Relaxed structures: BaCa2LaNi

One point defect at a time was put into BaCa2LaNi: La-on-Ba antisite; Ca-on-La antisite. The perfect cell has 30 atoms. Its lattice was held, and the atoms relaxed.

BaCa2LaNi (P4/mmm), relaxed in vdW-DF2 (VASP):
{"group": "P4/mmm", "cell": {"a": 5.889, "c": 5.598}, "sites": [["Ba", "1a", 0, 0, 0], ["Ca", "2e", 0, 0.5, 0.5], ["La", "1c", 0.5, 0.5, 0], ["Ni", "1d", 0.5, 0.5, 0.5]]}

BaCa2LaNi (P4/mmm), relaxed in r2SCAN+SOC (our DFT code):
{"group": "P4/mmm", "cell": {"a": 5.912, "c": 5.334}, "sites": [["Ba", "1a", 0, 0, 0], ["Ca", "2e", 0, 0.5, 0.5], ["La", "1c", 0.5, 0.5, 0], ["Ni", "1d", 0.5, 0.5, 0.5]]}

A neutral La-on-Ba antisite in BaCa2LaNi (P4/mmm), 30-atom cell, relaxed in r2SCAN (our DFT code):
{"group": "I4/mmm", "cell": {"a": 8.361, "c": 32.001}, "sites": [["Ba", "2b", 0, 0, 0.5], ["Ba", "4e", 0, 0, 0.1648], ["Ba", "4e", 0, 0, 0.3381], ["Ca", "8f", 0.25, 0.25, 0.25], ["Ca", "16m", 0.243, 0.243, 0.0807], ["La", "2a", 0, 0, 0], ["La", "4c", 0, 0.5, 0], ["La", "8g", 0, 0.5, 0.1663], ["Ni", "4d", 0, 0.5, 0.25], ["Ni", "8g", 0, 0.5, 0.0842]]}

A neutral La-on-Ba antisite in BaCa2LaNi (P4/mmm), 30-atom cell, relaxed in PBEsol (our DFT code):
{"group": "I4/mmm", "cell": {"a": 8.173, "c": 31.727}, "sites": [["Ba", "2b", 0, 0, 0.5], ["Ba", "4e", 0, 0, 0.1657], ["Ba", "4e", 0, 0, 0.3376], ["Ca", "8f", 0.25, 0.25, 0.25], ["Ca", "16m", 0.2431, 0.2431, 0.0809], ["La", "2a", 0, 0, 0], ["La", "4c", 0, 0.5, 0], ["La", "8g", 0, 0.5, 0.1664], ["Ni", "4d", 0, 0.5, 0.25], ["Ni", "8g", 0, 0.5, 0.0841]]}

A neutral La-on-Ba antisite in BaCa2LaNi (P4/mmm), 30-atom cell, relaxed in vdW-DF2 (VASP):
{"group": "I4/mmm", "cell": {"a": 8.328, "c": 33.589}, "sites": [["Ba", "2b", 0, 0, 0.5], ["Ba", "4e", 0, 0, 0.1661], ["Ba", "4e", 0, 0, 0.3371], ["Ca", "8f", 0.25, 0.25, 0.25], ["Ca", "16m", 0.2425, 0.2425, 0.081], ["La", "2a", 0, 0, 0], ["La", "4c", 0, 0.5, 0], ["La", "8g", 0, 0.5, 0.1664], ["Ni", "4d", 0, 0.5, 0.25], ["Ni", "8g", 0, 0.5, 0.0837]]}

A neutral La-on-Ba antisite in BaCa2LaNi (P4/mmm), 30-atom cell, relaxed in r2SCAN+SOC (our DFT code):
{"group": "I4/mmm", "cell": {"a": 8.36, "c": 32.003}, "sites": [["Ba", "2b", 0, 0, 0.5], ["Ba", "4e", 0, 0, 0.1649], ["Ba", "4e", 0, 0, 0.3381], ["Ca", "8f", 0.25, 0.25, 0.25], ["Ca", "16m", 0.2429, 0.2429, 0.0807], ["La", "2a", 0, 0, 0], ["La", "4c", 0, 0.5, 0], ["La", "8g", 0, 0.5, 0.1663], ["Ni", "4d", 0, 0.5, 0.25], ["Ni", "8g", 0, 0.5, 0.0842]]}

A neutral Ca-on-La antisite in BaCa2LaNi (P4/mmm), 30-atom cell, relaxed in r2SCAN (our DFT code):
{"group": "I4/mmm", "cell": {"a": 8.361, "c": 32.001}, "sites": [["Ba", "4c", 0, 0.5, 0], ["Ba", "8g", 0, 0.5, 0.1659], ["Ca", "2a", 0, 0, 0], ["Ca", "8f", 0.25, 0.25, 0.25], ["Ca", "16m", 0.2488, 0.2488, 0.0833], ["La", "2b", 0, 0, 0.5], ["La", "4e", 0, 0, 0.1674], ["La", "4e", 0, 0, 0.3339], ["Ni", "4e", 0, 0, 0.0892], ["Ni", "4e", 0, 0, 0.2502], ["Ni", "4e", 0, 0, 0.4163]]}

A neutral Ca-on-La antisite in BaCa2LaNi (P4/mmm), 30-atom cell, relaxed in PBEsol (our DFT code):
{"group": "I4/mmm", "cell": {"a": 8.173, "c": 31.727}, "sites": [["Ba", "4c", 0, 0.5, 0], ["Ba", "8g", 0, 0.5, 0.1663], ["Ca", "2a", 0, 0, 0], ["Ca", "8f", 0.25, 0.25, 0.25], ["Ca", "16m", 0.249, 0.249, 0.0835], ["La", "2b", 0, 0, 0.5], ["La", "4e", 0, 0, 0.1675], ["La", "4e", 0, 0, 0.3338], ["Ni", "4e", 0, 0, 0.0884], ["Ni", "4e", 0, 0, 0.2503], ["Ni", "4e", 0, 0, 0.4165]]}

A neutral Ca-on-La antisite in BaCa2LaNi (P4/mmm), 30-atom cell, relaxed in vdW-DF2 (VASP):
{"group": "I4/mmm", "cell": {"a": 8.328, "c": 33.589}, "sites": [["Ba", "4c", 0, 0.5, 0], ["Ba", "8g", 0, 0.5, 0.1665], ["Ca", "2a", 0, 0, 0], ["Ca", "8f", 0.25, 0.25, 0.25], ["Ca", "16m", 0.2487, 0.2487, 0.0833], ["La", "2b", 0, 0, 0.5], ["La", "4e", 0, 0, 0.1673], ["La", "4e", 0, 0, 0.3337], ["Ni", "4e", 0, 0, 0.0854], ["Ni", "4e", 0, 0, 0.2505], ["Ni", "4e", 0, 0, 0.4167]]}

A neutral Ca-on-La antisite in BaCa2LaNi (P4/mmm), 30-atom cell, relaxed in r2SCAN+SOC (our DFT code):
{"group": "I4/mmm", "cell": {"a": 8.36, "c": 32.003}, "sites": [["Ba", "4c", 0, 0.5, 0], ["Ba", "8g", 0, 0.5, 0.166], ["Ca", "2a", 0, 0, 0], ["Ca", "8f", 0.25, 0.25, 0.25], ["Ca", "16m", 0.2488, 0.2488, 0.0833], ["La", "2b", 0, 0, 0.5], ["La", "4e", 0, 0, 0.1674], ["La", "4e", 0, 0, 0.3339], ["Ni", "4e", 0, 0, 0.0891], ["Ni", "4e", 0, 0, 0.2502], ["Ni", "4e", 0, 0, 0.4163]]}
